Relaxed structures: Cu3Al

Biaxial strain was applied to Cu3Al in the (001) plane. Positive strain is tensile. The atoms and the rest of the lattice relaxed, so that the only stress is the imposed one.

Cu3Al (Fm-3m), relaxed in PBEsol (our DFT code):
{"group": "Fm-3m", "cell": {"a": 5.768}, "sites": [["Al", "4a", 0, 0, 0], ["Cu", "4b", 0, 0, 0.5], ["Cu", "8c", 0.25, 0.25, 0.25]]}

Cu3Al (Fm-3m), relaxed in AM05 (VASP):
{"group": "Fm-3m", "cell": {"a": 5.77}, "sites": [["Al", "4a", 0, 0, 0], ["Cu", "4b", 0, 0, 0.5], ["Cu", "8c", 0.25, 0.25, 0.25]]}

Cu3Al (Fm-3m), +0.8% biaxial strain in the (001) plane, relaxed in PBEsol (our DFT code):
{"group": "I4/mmm", "cell": {"a": 4.111, "c": 5.684}, "sites": [["Al", "2a", 0, 0, 0], ["Cu", "2b", 0, 0, 0.5], ["Cu", "4d", 0, 0.5, 0.25]]}

Cu3Al (Fm-3m), +0.8% biaxial strain in the (001) plane, relaxed in AM05 (VASP):
{"group": "I4/mmm", "cell": {"a": 4.113, "c": 5.691}, "sites": [["Al", "2a", 0, 0, 0], ["Cu", "2b", 0, 0, 0.5], ["Cu", "4d", 0, 0.5, 0.25]]}

Cu3Al (Fm-3m), +1.6% biaxial strain in the (001) plane, relaxed in PBEsol (our DFT code):
{"group": "I4/mmm", "cell": {"a": 4.144, "c": 5.592}, "sites": [["Al", "2a", 0, 0, 0], ["Cu", "2b", 0, 0, 0.5], ["Cu", "4d", 0, 0.5, 0.25]]}

Cu3Al (Fm-3m), +1.6% biaxial strain in the (001) plane, relaxed in AM05 (VASP):
{"group": "I4/mmm", "cell": {"a": 4.145, "c": 5.598}, "sites": [["Al", "2a", 0, 0, 0], ["Cu", "2b", 0, 0, 0.5], ["Cu", "4d", 0, 0.5, 0.25]]}

Cu3Al (Fm-3m), +2.4% biaxial strain in the (001) plane, relaxed in PBEsol (our DFT code):
{"group": "I4/mmm", "cell": {"a": 4.176, "c": 5.526}, "sites": [["Al", "2a", 0, 0, 0], ["Cu", "2b", 0, 0, 0.5], ["Cu", "4d", 0, 0.5, 0.25]]}

Cu3Al (Fm-3m), +2.4% biaxial strain in the (001) plane, relaxed in AM05 (VASP):
{"group": "I4/mmm", "cell": {"a": 4.178, "c": 5.533}, "sites": [["Al", "2a", 0, 0, 0], ["Cu", "2b", 0, 0, 0.5], ["Cu", "4d", 0, 0.5, 0.25]]}

Cu3Al (Fm-3m), +2.4% biaxial strain in the (001) plane, other dimensions held, relaxed in PBEsol (our DFT code):
{"group": "I4/mmm", "cell": {"a": 4.176, "c": 5.768}, "sites": [["Al", "2a", 0, 0, 0], ["Cu", "2b", 0, 0, 0.5], ["Cu", "4d", 0, 0.5, 0.25]]}

Cu3Al (Fm-3m), +2.4% biaxial strain in the (001) plane, other dimensions held, relaxed in AM05 (VASP):
{"group": "I4/mmm", "cell": {"a": 4.178, "c": 5.77}, "sites": [["Al", "2a", 0, 0, 0], ["Cu", "2b", 0, 0, 0.5], ["Cu", "4d", 0, 0.5, 0.25]]}
